Relaxed structures: La2Pd4AgSi3

In La2Pd4AgSi3, one Pd atom in 16 (site 2 of 3) was replaced by Li, Cu or Au. All runs used one cell of 40 atoms, in which the atoms and the lattice relaxed.

La2Pd4AgSi3 (P-4m2), relaxed in r2SCAN:
{"group": "P-4m2", "cell": {"a": 4.34, "c": 10.098}, "sites": [["Ag", "1c", 0.5, 0.5, 0.5], ["La", "2g", 0, 0.5, 0.2523], ["Pd", "1a", 0, 0, 0], ["Pd", "1b", 0.5, 0.5, 0], ["Pd", "2g", 0, 0.5, 0.6441], ["Si", "1d", 0, 0, 0.5], ["Si", "2g", 0, 0.5, 0.8797]]}

La2Pd4AgSi3 (P-4m2), relaxed in PBEsol:
{"group": "P-4m2", "cell": {"a": 4.264, "c": 10.17}, "sites": [["Ag", "1c", 0.5, 0.5, 0.5], ["La", "2g", 0, 0.5, 0.2531], ["Pd", "1a", 0, 0, 0], ["Pd", "1b", 0.5, 0.5, 0], ["Pd", "2g", 0, 0.5, 0.6455], ["Si", "1d", 0, 0, 0.5], ["Si", "2g", 0, 0.5, 0.8781]]}

La2Pd4AgSi3 (P-4m2), relaxed in HSE06:
{"group": "P-4m2", "cell": {"a": 4.389, "c": 9.868}, "sites": [["Ag", "1c", 0.5, 0.5, 0.5], ["La", "2g", 0, 0.5, 0.2535], ["Pd", "1a", 0, 0, 0], ["Pd", "1b", 0.5, 0.5, 0], ["Pd", "2g", 0, 0.5, 0.6444], ["Si", "1d", 0, 0, 0.5], ["Si", "2g", 0, 0.5, 0.8842]]}

Li substituting for Pd (site 2 of 3) in La2Pd4AgSi3 (P-4m2), 1 in 16, relaxed in r2SCAN:
{"group": "I-4m2", "cell": {"a": 8.688, "c": 20.212}, "sites": [["Ag", "2c", 0, 0.5, 0.25], ["Ag", "2d", 0, 0.5, 0.75], ["Ag", "4e", 0, 0, 0.2514], ["La", "8i", 0, 0.2494, 0.8739], ["La", "8i", 0, 0.2494, 0.3739], ["Li", "2a", 0, 0, 0], ["Pd", "2b", 0, 0, 0.5], ["Pd", "4f", 0, 0.5, 0], ["Pd", "8g", 0.2466, 0.2466, 0], ["Pd", "8i", 0, 0.2484, 0.1798], ["Pd", "8i", 0, 0.2509, 0.6773], ["Si", "8h", 0.2497, 0.2503, 0.75], ["Si", "8i", 0, 0.2508, 0.5594], ["Si", "8i", 0, 0.2591, 0.0625]]}

Li substituting for Pd (site 2 of 3) in La2Pd4AgSi3 (P-4m2), 1 in 16, relaxed in PBEsol:
{"group": "I-4m2", "cell": {"a": 8.553, "c": 20.27}, "sites": [["Ag", "2c", 0, 0.5, 0.25], ["Ag", "2d", 0, 0.5, 0.75], ["Ag", "4e", 0, 0, 0.2511], ["La", "8i", 0, 0.2493, 0.8734], ["La", "8i", 0, 0.2496, 0.3735], ["Li", "2a", 0, 0, 0], ["Pd", "2b", 0, 0, 0.5], ["Pd", "4f", 0, 0.5, 0.5006], ["Pd", "8g", 0.2478, 0.2478, 0], ["Pd", "8i", 0, 0.2488, 0.1789], ["Pd", "8i", 0, 0.2507, 0.677], ["Si", "8h", 0.2498, 0.2502, 0.75], ["Si", "8i", 0, 0.2503, 0.5603], ["Si", "8i", 0, 0.2584, 0.0627]]}

Li substituting for Pd (site 2 of 3) in La2Pd4AgSi3 (P-4m2), 1 in 16, relaxed in HSE06:
{"group": "I-4m2", "cell": {"a": 8.746, "c": 19.898}, "sites": [["Ag", "2c", 0, 0.5, 0.25], ["Ag", "2d", 0, 0.5, 0.75], ["Ag", "4e", 0, 0, 0.2518], ["La", "8i", 0, 0.2493, 0.8738], ["La", "8i", 0, 0.25, 0.3737], ["Li", "2a", 0, 0, 0], ["Pd", "2b", 0, 0, 0.5], ["Pd", "4f", 0, 0.5, 0.0001], ["Pd", "8g", 0.246, 0.246, 0], ["Pd", "8i", 0, 0.2478, 0.1798], ["Pd", "8i", 0, 0.2509, 0.6769], ["Si", "8h", 0.2498, 0.2502, 0.75], ["Si", "8i", 0, 0.2505, 0.5577], ["Si", "8i", 0, 0.2599, 0.0614]]}

Cu substituting for Pd (site 2 of 3) in La2Pd4AgSi3 (P-4m2), 1 in 16, relaxed in r2SCAN:
{"group": "I-4m2", "cell": {"a": 8.667, "c": 20.185}, "sites": [["Ag", "2c", 0, 0.5, 0.25], ["Ag", "2d", 0, 0.5, 0.75], ["Ag", "4e", 0, 0, 0.2504], ["Cu", "2a", 0, 0, 0], ["La", "8i", 0, 0.2458, 0.8753], ["La", "8i", 0, 0.2516, 0.3737], ["Pd", "2b", 0, 0, 0.5], ["Pd", "4f", 0, 0.5, 0.5003], ["Pd", "8g", 0.2471, 0.2471, 0.5], ["Pd", "8i", 0, 0.2503, 0.178], ["Pd", "8i", 0, 0.2505, 0.6777], ["Si", "8h", 0.2493, 0.2506, 0.75], ["Si", "8i", 0, 0.2452, 0.0594], ["Si", "8i", 0, 0.2505, 0.5605]]}

Cu substituting for Pd (site 2 of 3) in La2Pd4AgSi3 (P-4m2), 1 in 16, relaxed in PBEsol:
{"group": "I-4m2", "cell": {"a": 8.549, "c": 20.177}, "sites": [["Ag", "2c", 0, 0.5, 0.25], ["Ag", "2d", 0, 0.5, 0.75], ["Ag", "4e", 0, 0, 0.25], ["Cu", "2a", 0, 0, 0], ["La", "8i", 0, 0.2461, 0.8749], ["La", "8i", 0, 0.2516, 0.3736], ["Pd", "2b", 0, 0, 0.5], ["Pd", "4f", 0, 0.5, 0.5004], ["Pd", "8g", 0.2465, 0.2465, 0.5], ["Pd", "8i", 0, 0.2503, 0.6777], ["Pd", "8i", 0, 0.2505, 0.1773], ["Si", "8h", 0.2497, 0.2503, 0.75], ["Si", "8i", 0, 0.2451, 0.0595], ["Si", "8i", 0, 0.2508, 0.5613]]}

Cu substituting for Pd (site 2 of 3) in La2Pd4AgSi3 (P-4m2), 1 in 16, relaxed in HSE06:
{"group": "I-4m2", "cell": {"a": 8.711, "c": 19.95}, "sites": [["Ag", "2c", 0, 0.5, 0.25], ["Ag", "2d", 0, 0.5, 0.75], ["Ag", "4e", 0, 0, 0.251], ["Cu", "2a", 0, 0, 0], ["La", "8i", 0, 0.2452, 0.8751], ["La", "8i", 0, 0.2515, 0.3733], ["Pd", "2b", 0, 0, 0.5], ["Pd", "4f", 0, 0.5, 0.5], ["Pd", "8g", 0.2479, 0.2479, 0.5], ["Pd", "8i", 0, 0.2499, 0.1783], ["Pd", "8i", 0, 0.2509, 0.677], ["Si", "8h", 0.249, 0.251, 0.75], ["Si", "8i", 0, 0.2472, 0.0591], ["Si", "8i", 0, 0.2505, 0.5591]]}

Au substituting for Pd (site 2 of 3) in La2Pd4AgSi3 (P-4m2), 1 in 16, relaxed in r2SCAN:
{"group": "I-4m2", "cell": {"a": 8.701, "c": 20.203}, "sites": [["Ag", "2c", 0, 0.5, 0.25], ["Ag", "2d", 0, 0.5, 0.75], ["Ag", "4e", 0, 0, 0.2504], ["Au", "2a", 0, 0, 0], ["La", "8i", 0, 0.248, 0.874], ["La", "8i", 0, 0.2502, 0.3734], ["Pd", "2b", 0, 0, 0.5], ["Pd", "4f", 0, 0.5, 0.501], ["Pd", "8g", 0.2446, 0.2446, 0.5], ["Pd", "8i", 0, 0.2502, 0.179], ["Pd", "8i", 0, 0.2504, 0.6783], ["Si", "8h", 0.2497, 0.2503, 0.75], ["Si", "8i", 0, 0.2509, 0.5609], ["Si", "8i", 0, 0.2552, 0.0613]]}

Au substituting for Pd (site 2 of 3) in La2Pd4AgSi3 (P-4m2), 1 in 16, relaxed in PBEsol:
{"group": "I-4m2", "cell": {"a": 8.578, "c": 20.217}, "sites": [["Ag", "2c", 0, 0.5, 0.25], ["Ag", "2d", 0, 0.5, 0.75], ["Ag", "4e", 0, 0, 0.2502], ["Au", "2a", 0, 0, 0], ["La", "8i", 0, 0.2485, 0.8736], ["La", "8i", 0, 0.25, 0.3731], ["Pd", "2b", 0, 0, 0.5], ["Pd", "4f", 0, 0.5, 0.5012], ["Pd", "8g", 0.2451, 0.2451, 0.5], ["Pd", "8i", 0, 0.2502, 0.1784], ["Pd", "8i", 0, 0.2502, 0.678], ["Si", "8h", 0.2498, 0.2502, 0.75], ["Si", "8i", 0, 0.2508, 0.5614], ["Si", "8i", 0, 0.2555, 0.0616]]}

Au substituting for Pd (site 2 of 3) in La2Pd4AgSi3 (P-4m2), 1 in 16, relaxed in HSE06:
{"group": "I-4m2", "cell": {"a": 8.75, "c": 19.925}, "sites": [["Ag", "2c", 0, 0.5, 0.25], ["Ag", "2d", 0, 0.5, 0.75], ["Ag", "4e", 0, 0, 0.251], ["Au", "2a", 0, 0, 0], ["La", "8i", 0, 0.2473, 0.8738], ["La", "8i", 0, 0.2508, 0.3731], ["Pd", "2b", 0, 0, 0.5], ["Pd", "4f", 0, 0.5, 0.5009], ["Pd", "8g", 0.2453, 0.2453, 0.5], ["Pd", "8i", 0, 0.2499, 0.1793], ["Pd", "8i", 0, 0.2508, 0.6774], ["Si", "8h", 0.2493, 0.2507, 0.75], ["Si", "8i", 0, 0.2507, 0.5591], ["Si", "8i", 0, 0.2558, 0.0605]]}
